Relaxed structures: In12Ga4P4As11Te

A second Te atom was put on As sites at different distances from the first, in Te-doped In3GaPAs3. All runs used one cell of 32 atoms, in which the atoms and the lattice relaxed.

In12Ga4P4As11Te (P3m1), relaxed in r2SCAN:
{"group": "P3m1", "cell": {"a": 8.492, "c": 13.827}, "sites": [["As", "1b", "1/3", "2/3", 0.1882], ["As", "1b", "1/3", "2/3", 0.6821], ["As", "3d", 0.0008, 0.5004, 0.4475], ["As", "3d", 0.3365, 0.1683, 0.683], ["As", "3d", 0.3379, 0.169, 0.1847], ["Ga", "1b", "1/3", "2/3", 0.5036], ["Ga", "3d", 0.3633, 0.1816, 0.5064], ["In", "1a", 0, 0, 0.2393], ["In", "1a", 0, 0, 0.7466], ["In", "1b", "1/3", "2/3", 0.9958], ["In", "3d", 0.0001, 0.5001, 0.2549], ["In", "3d", 0.0019, 0.5009, 0.7508], ["In", "3d", 0.3336, 0.1668, 0.9923], ["P", "1a", 0, 0, 0.9334], ["P", "3d", 0.0011, 0.5006, 0.9359], ["Te", "1a", 0, 0, 0.4482]]}

In12Ga4P4As11Te (P3m1), relaxed in PBEsol:
{"group": "P3m1", "cell": {"a": 8.468, "c": 13.744}, "sites": [["As", "1b", "1/3", "2/3", 0.1878], ["As", "1b", "1/3", "2/3", 0.6827], ["As", "3d", 0.0013, 0.5007, 0.4472], ["As", "3d", 0.3366, 0.1683, 0.6836], ["As", "3d", 0.3379, 0.169, 0.1845], ["Ga", "1b", "1/3", "2/3", 0.5036], ["Ga", "3d", 0.3626, 0.1813, 0.5062], ["In", "1a", 0, 0, 0.2394], ["In", "1a", 0, 0, 0.7469], ["In", "1b", "1/3", "2/3", 0.9949], ["In", "3d", 0.0002, 0.5001, 0.2541], ["In", "3d", 0.0018, 0.5009, 0.7514], ["In", "3d", 0.3334, 0.1667, 0.9916], ["P", "1a", 0, 0, 0.9338], ["P", "3d", 0.001, 0.5005, 0.9367], ["Te", "1a", 0, 0, 0.4487]]}

In6Ga2P2As5Te (Cm), close pair, relaxed in r2SCAN:
{"group": "Cm", "cell": {"a": 14.76, "b": 8.592, "c": 13.88, "beta": 90.14}, "sites": [["As", "2a", 0.329, 0.5, 0.8133], ["As", "2a", 0.3341, 0, 0.8127], ["As", "2a", 0.3359, 0, 0.319], ["As", "2a", 0.499, 0, 0.5511], ["As", "4b", 0.0828, 0.2534, 0.8135], ["As", "4b", 0.0838, 0.2544, 0.319], ["As", "4b", 0.2503, 0.2379, 0.555], ["Ga", "2a", 0.3127, 0.5, 0.5174], ["Ga", "2a", 0.3331, 0, 0.499], ["Ga", "4b", 0.0915, 0.2719, 0.4976], ["In", "2a", 0.0006, 0.5, 0.2461], ["In", "2a", 0.0126, 0, 0.2462], ["In", "2a", 0.3335, 0.5, 0.006], ["In", "2a", 0.3346, 0, 0.0035], ["In", "2a", 0.4988, 0.5, 0.76], ["In", "2a", 0.4995, 0, 0.7431], ["In", "4b", 0.0835, 0.2508, 0.0045], ["In", "4b", 0.2454, 0.2313, 0.2437], ["In", "4b", 0.2491, 0.2461, 0.7466], ["P", "2a", 0.0011, 0.5, 0.0621], ["P", "2a", 0.0015, 0, 0.0621], ["P", "4b", 0.2508, 0.2487, 0.0609], ["Te", "2a", 0.0007, 0, 0.5522], ["Te", "2a", 0.3324, 0.5, 0.3204]]}

In6Ga2P2As5Te (Cm), close pair, relaxed in PBEsol:
{"group": "Cm", "cell": {"a": 14.691, "b": 8.55, "c": 13.815, "beta": 90.16}, "sites": [["As", "2a", 0.0015, 0.5, 0.4486], ["As", "2a", 0.1636, 0.5, 0.6816], ["As", "2a", 0.1658, 0.5, 0.1865], ["As", "2a", 0.171, 0, 0.1866], ["As", "4b", 0.2493, 0.2627, 0.4449], ["As", "4b", 0.4166, 0.2454, 0.6809], ["As", "4b", 0.4171, 0.2466, 0.1867], ["Ga", "2a", 0.1662, 0.5, 0.5018], ["Ga", "2a", 0.1872, 0, 0.4824], ["Ga", "4b", 0.4089, 0.2291, 0.5017], ["In", "2a", 0.0007, 0.5, 0.2566], ["In", "2a", 0.0012, 0, 0.2406], ["In", "2a", 0.1655, 0.5, 0.9956], ["In", "2a", 0.1664, 0, 0.9938], ["In", "2a", 0.4875, 0.5, 0.7541], ["In", "2a", 0.499, 0, 0.7549], ["In", "4b", 0.2506, 0.2541, 0.2532], ["In", "4b", 0.2548, 0.2682, 0.7563], ["In", "4b", 0.4164, 0.2495, 0.9955], ["P", "2a", 0.4986, 0.5, 0.9381], ["P", "2a", 0.4987, 0, 0.9386], ["P", "4b", 0.2493, 0.2511, 0.9393], ["Te", "2a", 0.0001, 0, 0.4483], ["Te", "2a", 0.1675, 0, 0.6793]]}

In6Ga2P2As5Te (P3m1), far pair, relaxed in r2SCAN:
{"group": "P3m1", "cell": {"a": 8.583, "c": 13.819}, "sites": [["As", "1b", "1/3", "2/3", 0.1894], ["As", "3d", 0.3329, 0.1665, 0.6814], ["As", "3d", 0.3357, 0.1678, 0.1868], ["As", "3d", 0.5009, 0.0018, 0.4463], ["Ga", "1b", "1/3", "2/3", 0.4746], ["Ga", "3d", 0.3707, 0.1853, 0.503], ["In", "1a", 0, 0, 0.2437], ["In", "1a", 0, 0, 0.7504], ["In", "1b", "1/3", "2/3", 0.9961], ["In", "3d", 0.3323, 0.1662, 0.995], ["In", "3d", 0.5006, 0.0012, 0.2539], ["In", "3d", 0.5102, 0.0204, 0.7555], ["P", "1a", 0, 0, 0.9365], ["P", "3d", 0.5002, 0.0005, 0.9394], ["Te", "1a", 0, 0, 0.4522], ["Te", "1b", "1/3", "2/3", 0.6771]]}

In6Ga2P2As5Te (P3m1), far pair, relaxed in PBEsol:
{"group": "P3m1", "cell": {"a": 8.544, "c": 13.749}, "sites": [["As", "1b", "1/3", "2/3", 0.1893], ["As", "3d", 0.3323, 0.1662, 0.6815], ["As", "3d", 0.3355, 0.1678, 0.1868], ["As", "3d", 0.5004, 0.0008, 0.4462], ["Ga", "1b", "1/3", "2/3", 0.4748], ["Ga", "3d", 0.3699, 0.185, 0.5027], ["In", "1a", 0, 0, 0.2446], ["In", "1a", 0, 0, 0.7508], ["In", "1b", "1/3", "2/3", 0.9957], ["In", "3d", 0.3323, 0.1661, 0.9947], ["In", "3d", 0.5006, 0.0012, 0.2536], ["In", "3d", 0.5101, 0.0202, 0.7556], ["P", "1a", 0, 0, 0.9368], ["P", "3d", 0.5002, 0.0004, 0.9397], ["Te", "1a", 0, 0, 0.4532], ["Te", "1b", "1/3", "2/3", 0.6767]]}
